Relaxed structures: InGa2Al3N6

In InGa2Al3N6, every In atom was replaced by Sc or Y. Each began in the structure of InGa2Al3N6, and the atoms and the lattice relaxed within its symmetry.

ScGa2Al3N6 (P3m1), relaxed in PBE (VASP):
{"group": "P3m1", "cell": {"a": 3.217, "c": 15.612}, "sites": [["Al", "1a", 0, 0, 0.0013], ["Al", "1a", 0, 0, 0.3285], ["Al", "1c", "2/3", "1/3", 0.8429], ["Ga", "1c", "2/3", "1/3", 0.1644], ["Ga", "1c", "2/3", "1/3", 0.4913], ["N", "1a", 0, 0, 0.2059], ["N", "1a", 0, 0, 0.5333], ["N", "1a", 0, 0, 0.8789], ["N", "1c", "2/3", "1/3", 0.0369], ["N", "1c", "2/3", "1/3", 0.3637], ["N", "1c", "2/3", "1/3", 0.7218], ["Sc", "1a", 0, 0, 0.6711]]}

YGa2Al3N6 (P3m1), relaxed in PBE (VASP):
{"group": "P3m1", "cell": {"a": 3.252, "c": 15.931}, "sites": [["Al", "1a", 0, 0, 0.0051], ["Al", "1a", 0, 0, 0.3242], ["Al", "1c", "2/3", "1/3", 0.8509], ["Ga", "1c", "2/3", "1/3", 0.1643], ["Ga", "1c", "2/3", "1/3", 0.4827], ["N", "1a", 0, 0, 0.2041], ["N", "1a", 0, 0, 0.5237], ["N", "1a", 0, 0, 0.8853], ["N", "1c", "2/3", "1/3", 0.0394], ["N", "1c", "2/3", "1/3", 0.3579], ["N", "1c", "2/3", "1/3", 0.7325], ["Y", "1a", 0, 0, 0.67]]}
